Relaxed structures: WMoGeSi3

In WMoGeSi3, a fraction x of the Mo atoms was replaced by Ta. Every composition used one cell of 12 atoms with 2 of these sites, and the atoms and the lattice relaxed.

WTaGeSi3 (P4mm), relaxed in PBEsol (VASP):
{"group": "P4mm", "cell": {"a": 3.249, "c": 8.088}, "sites": [["Ge", "1b", 0.5, 0.5, 0.8307], ["Si", "1a", 0, 0, 0.3355], ["Si", "1a", 0, 0, 0.6575], ["Si", "1b", 0.5, 0.5, 0.1741], ["Ta", "1a", 0, 0, 0.0049], ["W", "1b", 0.5, 0.5, 0.4972]]}
